Relaxed structures: TiC

In TiC, one Ti atom in 16 was replaced by La, Ce or Er. All runs used one cell of 32 atoms, in which the atoms and the lattice relaxed.

TiC (Fm-3m), relaxed in SOGGA11 (VASP):
{"group": "Fm-3m", "cell": {"a": 4.368}, "sites": [["C", "4b", 0, 0, 0.5], ["Ti", "4a", 0, 0, 0]]}

La substituting for Ti in TiC (Fm-3m), 1 in 16, relaxed in r2SCAN (our DFT code):
{"group": "Im-3m", "cell": {"a": 8.814}, "sites": [["C", "8c", 0.25, 0.25, 0.25], ["C", "12d", 0, 0.25, 0.5], ["C", "12e", 0, 0, 0.2677], ["La", "2a", 0, 0, 0], ["Ti", "6b", 0, 0, 0.5], ["Ti", "24h", 0, 0.2544, 0.2544]]}

La substituting for Ti in TiC (Fm-3m), 1 in 16, relaxed in PBEsol (our DFT code):
{"group": "Im-3m", "cell": {"a": 8.739}, "sites": [["C", "8c", 0.25, 0.25, 0.25], ["C", "12d", 0, 0.25, 0.5], ["C", "12e", 0, 0, 0.267], ["La", "2a", 0, 0, 0], ["Ti", "6b", 0, 0, 0.5], ["Ti", "24h", 0, 0.2543, 0.2543]]}

La substituting for Ti in TiC (Fm-3m), 1 in 16, relaxed in SOGGA11 (VASP):
{"group": "Im-3m", "cell": {"a": 8.872}, "sites": [["C", "8c", 0.25, 0.25, 0.25], ["C", "12d", 0, 0.25, 0.5], ["C", "12e", 0, 0, 0.2651], ["La", "2a", 0, 0, 0], ["Ti", "6b", 0, 0, 0.5], ["Ti", "24h", 0, 0.2539, 0.2539]]}

La substituting for Ti in TiC (Fm-3m), 1 in 16, relaxed in HSE06 (our DFT code):
{"group": "Im-3m", "cell": {"a": 8.769}, "sites": [["C", "8c", 0.25, 0.25, 0.25], ["C", "12d", 0, 0.25, 0.5], ["C", "12e", 0, 0, 0.2677], ["La", "2a", 0, 0, 0], ["Ti", "6b", 0, 0, 0.5], ["Ti", "24h", 0, 0.2542, 0.2542]]}

Ce substituting for Ti in TiC (Fm-3m), 1 in 16, relaxed in r2SCAN (our DFT code):
{"group": "Im-3m", "cell": {"a": 8.784}, "sites": [["C", "8c", 0.25, 0.25, 0.25], ["C", "12d", 0, 0.25, 0.5], ["C", "12e", 0, 0, 0.2624], ["Ce", "2a", 0, 0, 0], ["Ti", "6b", 0, 0, 0.5], ["Ti", "24h", 0, 0.2539, 0.2539]]}

Ce substituting for Ti in TiC (Fm-3m), 1 in 16, relaxed in PBEsol (our DFT code):
{"group": "Im-3m", "cell": {"a": 8.711}, "sites": [["C", "8c", 0.25, 0.25, 0.25], ["C", "12d", 0, 0.25, 0.5], ["C", "12e", 0, 0, 0.262], ["Ce", "2a", 0, 0, 0], ["Ti", "6b", 0, 0, 0.5], ["Ti", "24h", 0, 0.2539, 0.2539]]}

Ce substituting for Ti in TiC (Fm-3m), 1 in 16, relaxed in SOGGA11 (VASP):
{"group": "Im-3m", "cell": {"a": 8.845}, "sites": [["C", "8c", 0.25, 0.25, 0.25], ["C", "12d", 0, 0.25, 0.5], ["C", "12e", 0, 0, 0.2601], ["Ce", "2a", 0, 0, 0], ["Ti", "6b", 0, 0, 0.5], ["Ti", "24h", 0, 0.2535, 0.2535]]}

Ce substituting for Ti in TiC (Fm-3m), 1 in 16, relaxed in HSE06 (our DFT code):
{"group": "Im-3m", "cell": {"a": 8.737}, "sites": [["C", "8c", 0.25, 0.25, 0.25], ["C", "12d", 0, 0.25, 0.5], ["C", "12e", 0, 0, 0.2625], ["Ce", "2a", 0, 0, 0], ["Ti", "6b", 0, 0, 0.5], ["Ti", "24h", 0, 0.2536, 0.2536]]}
